Relaxed structures: Ti3Sb

In Ti3Sb, every Ti atom was replaced by V or Nb. Each began in the structure of Ti3Sb, and the atoms and the lattice relaxed within its symmetry.

V3Sb (Pm-3n), held on the lattice of Ti3Sb, relaxed in PBE (VASP):
{"group": "Pm-3n", "cell": {"a": 5.219}, "sites": [["Sb", "2a", 0, 0, 0], ["V", "6d", 0, 0.25, 0.5]]}
